Relaxed structures: Ta2O5

Films of Ta2O5 were cut with (001) or (110) faces. Each has the bulk's composition, and bare surfaces. The in-plane lattice was held at the bulk's, and all atoms relaxed.

The (001) surface of Ta2O5 (C2/c), 8.0 Å film, relaxed in HSE06 (VASP):
21
Lattice="4.876 0 0 -2.438 6.4101 0 0 0 20.7843" pbc="T T F"
O 1.959 3.174 5.801
O -0.111 1.938 7.135
Ta 1.208 3.412 7.338
O 1.388 5.424 7.421
Ta 3.585 0.763 8.048
O 2.577 2.6 8.427
O 1.859 0.202 8.838
O 0.094 3.703 9.21
O 4.302 1.059 9.738
Ta 3.603 3.116 10.206
O 2.681 4.766 10.392
Ta 1.165 0.007 10.578
O 1.864 2.064 11.046
O 0.094 5.83 11.574
O -0.579 2.92 11.946
O 0.139 0.523 12.357
Ta 1.147 2.359 12.736
O 1.388 4.109 13.363
Ta 1.208 6.121 13.446
O 2.327 1.185 13.649
O 1.959 6.359 14.984

The (110) surface of Ta2O5 (C2/c), 9.1 Å film, relaxed in r2SCAN (VASP):
28
Lattice="5.5401 0.0016 0 -1.5319 6.6958 0 0 0 21.1507" pbc="T T F"
O 1.456 0.233 6.365
O 0.93 3.906 6.484
Ta 1.052 2.066 6.988
O 4.033 4.314 7.452
O 4.921 1.866 7.612
Ta 0.115 5.427 7.578
O 2.245 2.229 8.341
O 1.71 6.025 8.425
O -1.024 6.371 8.926
Ta 3.919 3.123 8.954
O 0.121 3.955 9.431
Ta 2.921 6.401 9.916
O 4.19 1.548 10.094
O 2.858 4.261 10.094
O 1.352 1.998 11.056
O 1.151 5.981 11.057
Ta 1.088 3.841 11.235
O 3.888 6.286 11.72
Ta 1.622 0.423 12.197
O -0.507 3.869 12.225
O 2.3 4.217 12.726
O 3.296 1.317 12.809
O 0.62 1.679 13.539
Ta 3.895 4.815 13.573
O -0.024 5.927 13.699
Ta 4.49 1.48 14.162
O 3.079 6.336 14.667
O 4.086 3.312 14.786

The (110) surface of Ta2O5 (C2/c), 9.1 Å film, relaxed in PBEsol (GPAW):
28
Lattice="5.5292 0.0012 0 -1.5294 6.6923 0 0 0 21.1507" pbc="T T F"
O 1.455 0.21 6.387
O 0.929 3.869 6.5
Ta 1.049 2.032 7.019
O 4.014 4.291 7.447
O 4.898 1.845 7.625
Ta 0.116 5.385 7.594
O 2.236 2.209 8.378
O 1.712 6.01 8.434
O -1.023 6.349 8.932
Ta 3.913 3.111 8.958
O 0.132 3.966 9.408
Ta 2.912 6.388 9.922
O 4.198 1.545 10.105
O 2.859 4.256 10.103
O 1.332 1.998 11.045
O 1.142 5.98 11.048
Ta 1.089 3.847 11.229
O 3.869 6.27 11.742
Ta 1.617 0.432 12.193
O -0.505 3.886 12.219
O 2.289 4.226 12.717
O 3.294 1.334 12.773
O 0.632 1.698 13.526
Ta 3.884 4.851 13.557
O -0.014 5.945 13.704
Ta 4.481 1.512 14.132
O 3.072 6.367 14.651
O 4.075 3.333 14.763
